Relaxed structures: Mn5Si3

The amount of Co in Mn5Si3 was varied, by putting it in place of one Mn atom (8-fold site) in cells of 32 and 16 atoms. In each cell the atoms and the lattice relaxed.

Mn5Si3 (P63/mcm), spin-polarized, relaxed in PBE (VASP):
{"group": "P6_3/mcm", "cell": {"a": 6.889, "c": 4.782}, "sites": [["Mn", "4d", "1/3", "2/3", 0], ["Mn", "6g", 0, 0.2453, 0.25], ["Si", "6g", 0, 0.3974, 0.75]]}

Co substituting for Mn (8-fold site) in Mn5Si3 (P63/mcm), 5% Co, spin-polarized, relaxed in PBE (VASP):
{"group": "P312", "cell": {"a": 6.886, "c": 9.544}, "sites": [["Co", "1c", "1/3", "2/3", 0], ["Mn", "1d", "1/3", "2/3", 0.5], ["Mn", "1e", "2/3", "1/3", 0], ["Mn", "1f", "2/3", "1/3", 0.5], ["Mn", "2h", "1/3", "2/3", 0.2496], ["Mn", "2i", "2/3", "1/3", 0.2499], ["Mn", "6l", 0.0006, 0.2467, 0.3735], ["Mn", "6l", 0.243, 0.0016, 0.8738], ["Si", "6l", 0.0009, 0.3994, 0.1234], ["Si", "6l", 0.397, 0.0004, 0.625]]}

Co substituting for Mn (8-fold site) in Mn5Si3 (P63/mcm), 10% Co, spin-polarized, relaxed in PBE (VASP):
{"group": "P312", "cell": {"a": 6.878, "c": 4.711}, "sites": [["Co", "1f", "2/3", "1/3", 0.5], ["Mn", "1c", "1/3", "2/3", 0], ["Mn", "1d", "1/3", "2/3", 0.5], ["Mn", "1e", "2/3", "1/3", 0], ["Mn", "6l", 0.001, 0.2449, 0.7532], ["Si", "6l", 0.3978, 0.0012, 0.2511]]}
